Relaxed structures: Te

In pure Te, every Te atom was replaced by S or Se. Each began in the structure of Te, and the atoms and the lattice relaxed within its symmetry.

S (Pm-3m), relaxed in PBE (VASP):
{"group": "Pm-3m", "cell": {"a": 2.578}, "sites": [["S", "1b", 0.5, 0.5, 0.5]]}
